Relaxed structures: NiCo2SiGe

Films of NiCo2SiGe with (11-20) faces were cut to different thicknesses. Each has the bulk's composition, and bare surfaces. The in-plane lattice was held at the bulk's, and all atoms relaxed.

The (11-20) surface of NiCo2SiGe (P3m1), 3.8 Å film, relaxed in PBEsol (GPAW):
10
Lattice="4.8404 0 0 0 6.5611 0 0 0 14.889" pbc="T T F"
Co 2.437 1.089 6.289
Ge 0.003 1.288 6.457
Si 2.377 5.296 6.522
Co 1.237 3.271 6.842
Ni 3.627 3.271 6.806
Co 1.237 6.551 8.047
Ni 3.627 6.552 8.083
Si 2.377 2.016 8.367
Ge 0.003 4.569 8.432
Co 2.437 4.37 8.6

The (11-20) surface of NiCo2SiGe (P3m1), 5.7 Å film, relaxed in PBEsol (GPAW):
15
Lattice="4.8404 0 0 0 6.5611 0 0 0 16.7781" pbc="T T F"
Co 2.423 1.064 6.418
Si 2.261 5.387 6.448
Ge 0.012 1.212 6.633
Ni 3.644 3.237 6.619
Co 1.263 3.288 6.665
Ni 3.63 0.063 8.389
Si 2.337 2.126 8.389
Ge 0.06 4.438 8.389
Co 2.563 4.377 8.389
Co 1.247 6.548 8.389
Ge 0.012 1.212 10.145
Co 1.263 3.288 10.113
Ni 3.644 3.237 10.159
Si 2.261 5.387 10.33
Co 2.423 1.064 10.36

The (11-20) surface of NiCo2SiGe (P3m1), 7.6 Å film, relaxed in PBEsol (GPAW):
20
Lattice="4.8404 0 0 0 6.5611 0 0 0 18.6671" pbc="T T F"
Co 2.427 1.084 6.343
Si 2.339 5.384 6.486
Ge 0.013 1.234 6.583
Co 1.227 3.316 6.671
Ni 3.634 3.274 6.662
Si 2.306 2.139 8.307
Co 1.247 6.544 8.304
Ni 3.645 6.558 8.275
Ge 0.033 4.39 8.499
Co 2.491 4.351 8.467
Ge 0.033 1.11 10.168
Co 2.491 1.07 10.2
Co 1.247 3.263 10.363
Ni 3.645 3.277 10.392
Si 2.306 5.419 10.36
Co 1.227 0.036 11.996
Ni 3.634 6.555 12.006
Ge 0.013 4.515 12.084
Si 2.339 2.103 12.181
Co 2.427 4.364 12.324
